Crystal record: ZrTi3N2S2 (P3m1)

This crystal was derived from ZrTi3C2S2 (P3m1) by replacing C by N.

Method
We optimised the atoms and lattice with plane-wave r2SCAN in our DFT code, keeping the symmetry. For comparison we relaxed it with the hybrid HSE06 (our DFT code) and PBEsol (our DFT code).

Computing times, on virtual CPUs of a shared AMD EPYC server
Method | k-points | One run
r2SCAN (our DFT code) | 13×13×3 | 63 s on 1 CPU
PBEsol (our DFT code) | 13×13×3 | 38 s on 1 CPU
revTPSS (VASP) | 13×13×3 | not given
r2SCAN-L (VASP) | 13×13×3 | not given
HSE06 (our DFT code) | 11×11×3 | 93 s on 4 CPUs
HSE12s (our DFT code) | 11×11×3 | 90 s on 4 CPUs
One run is the wall time to compute the 8-atom cell from scratch, at fixed geometry with those k-points, plus any analysis of its bands, orbitals and charges, which differs between methods.

The formation energy's elemental references include the S8 molecule. The resistivity is only the part that phonons cause in a perfect, ordered crystal, by the Boltzmann equation with harmonic phonons and no thermal expansion. In tests, half of 74 compounds measured 1.1 to 2 times r2SCAN's value, or 1.2 to 2.1 times PBEsol's, in part from their defects. A quarter measured more, carbides often several times as much, and a few about a third less than was computed. The mean over directions is the inverse of the mean conductivity, and is near a polycrystal's value. HSE06 tends to make a metal's bands too wide and its moments too large, so a GGA is often nearer to measurement.

Structure
Trigonal, P3m1 (No. 156), with a = 3.248 Å, c = 11.262 Å
N 1c (2/3, 1/3, 0.4039), 1c (2/3, 1/3, 0.8845)
S 1a (0, 0, 0.6460), 1b (1/3, 2/3, 0.1624)
Ti 1a (0, 0, 0.3136), 1b (1/3, 2/3, 0.4946), 1b (1/3, 2/3, 0.7968)
Zr 1a (0, 0, 0.9980)

Properties
Property | Method and value
Formation energy (eV/atom) | r2SCAN gives −1.777, HSE06 gives −1.691, PBEsol gives −1.766
Volume per atom (Å³) | r2SCAN gives 12.86, HSE06 gives 12.62, PBEsol gives 12.48
Resistivity from phonons at 300 K (mean over directions), in μΩ cm | r2SCAN gives 25.1, PBEsol gives 19.6
Bulk modulus (GPa) | PBEsol gives 196

It has no band gap in r2SCAN, and the states at the Fermi level are mainly Ti d. It has none in HSE06 or HSE12s either.

Stability
At 0 K, r2SCAN finds no imaginary vibration in a supercell of 400 atoms.